Mn2Co3Sn (P-3m1)

This crystal was derived from Fe2Co3Ge (P-3m1) by replacing Fe by Mn, then replacing Ge by Sn.

How was it computed?
We optimised the atoms and lattice with plane-wave r2SCAN in VASP, keeping the symmetry. We then ran the hybrid HSE06 (VASP) on the result. For comparison we relaxed it with PBEsol (VASP).

Computing times, on virtual CPUs of a shared Intel Xeon server
Method | k-points | One run
r2SCAN (VASP) | 11×11×8 | not given
r2SCAN (GPAW) | 11×11×8 | 7.4 min on 8 CPUs
PBEsol (VASP) | 11×11×8 | not given
rMS-RPBEl (VASP) | 11×11×8 | not given
SCAN (VASP) | 11×11×8 | not given
HSE06 (VASP) | 10×10×6 | not given
PBEsol+DMFT (w2dynamics) | 14×14×10 | not given
One run is the wall time to compute the 6-atom cell from scratch, at fixed geometry with those k-points, plus any analysis of its bands, orbitals and charges, which differs between methods. HSE06 (VASP) takes its exact exchange from every second k-point along each axis. DMFT's k-points and times are for primitive cells, which can have fewer atoms, and one run covers its bands and all the iterations of its loop.

r2SCAN tends to overstate a metal's moments. The formation energy's elemental references include antiferromagnetic fcc Mn. HSE06 tends to make a metal's bands too wide and its moments too large, so a GGA is often nearer to measurement. The density of states is a broadened average over interpolated bands, and can be 20% or more from the value at the Fermi level itself. Bulk Mn2Co3Sn was computed with parallel spins. At its relaxed geometry under PBEsol, one antiparallel start ends about 85 meV per magnetic atom higher, and no other order was tried.

Where are the atoms?
The crystal is trigonal (P-3m1). Its primitive cell in fractional coordinates:
a, b, c = 4.136, 4.136, 5.13 Å; α, β, γ = 90°, 90°, 120°
Mn 0.3333 0.6667 0.1613
Mn 0.6667 0.3333 0.8387
Co 0 0 0
Co 0.3333 0.6667 0.6838
Co 0.6667 0.3333 0.3162
Sn 0 0 0.5

What does the calculation predict?
Property | Method and value
Formation energy (eV/atom) | r2SCAN gives −0.151, PBEsol gives −0.067
Spin moment per atom (μB) | r2SCAN gives 1.55, HSE06 gives 1.87, PBEsol gives 1.50
Volume per atom (Å³) | r2SCAN gives 12.67, PBEsol gives 12.27
Density of states at E_F (states/eV per atom) | r2SCAN gives 0.51, HSE06 gives 0.46, PBEsol gives 0.37

It has no band gap in r2SCAN, and the states at the Fermi level are mainly Co d and Mn d. It has none in HSE06 either. Dynamical mean-field theory (PBEsol+DMFT in w2dynamics; U = 7.3 eV and J = 0.88 eV on Co d; U = 6 eV and J = 0.76 eV on Mn d) describes the paramagnet at 600 K. Such results depend on U and J. The paramagnet is a bad metal, in which d electrons of Mn scatter too strongly to form quasiparticles, so it has no mass enhancement. It has unscreened d moments of up to 3.5 μB.

What is known of its stability?
At 0 K, the machine-learned potential MACE-MPA-0 finds no imaginary vibration in a supercell of 48 atoms.